Relaxed structures: Mg2Pt6B

In Mg2Pt6B, a fraction x of the Pt atoms was replaced by Pd. Every composition used one cell of 9 atoms with 6 of these sites, and the atoms and the lattice relaxed.

Mg2Pt6B (Fm-3m), relaxed in PBEsol (Quantum ESPRESSO):
{"group": "Fm-3m", "cell": {"a": 8.036}, "sites": [["B", "4a", 0, 0, 0], ["Mg", "8c", 0.25, 0.25, 0.25], ["Pt", "24e", 0, 0, 0.2577]]}

Mg2Pd2Pt4B (I4/mmm), relaxed in PBEsol (Quantum ESPRESSO):
{"group": "I4/mmm", "cell": {"a": 5.624, "c": 8.185}, "sites": [["B", "2a", 0, 0, 0], ["Mg", "4d", 0, 0.5, 0.25], ["Pd", "4e", 0, 0, 0.2557], ["Pt", "8h", 0.2414, 0.2414, 0.5]]}

Mg2Pd4Pt2B (I4/mmm), relaxed in PBEsol (Quantum ESPRESSO):
{"group": "I4/mmm", "cell": {"a": 5.711, "c": 7.908}, "sites": [["B", "2a", 0, 0, 0], ["Mg", "4d", 0, 0.5, 0.25], ["Pd", "8h", 0.2431, 0.2431, 0.5], ["Pt", "4e", 0, 0, 0.2582]]}

Mg2Pd5PtB (I4mm), relaxed in PBEsol (Quantum ESPRESSO):
{"group": "I4mm", "cell": {"a": 5.687, "c": 7.964}, "sites": [["B", "2a", 0, 0, 0.0022], ["Mg", "4b", 0, 0.5, 0.2493], ["Pd", "2a", 0, 0, 0.7436], ["Pd", "8c", 0.2432, 0.2432, 0.4993], ["Pt", "2a", 0, 0, 0.2585]]}
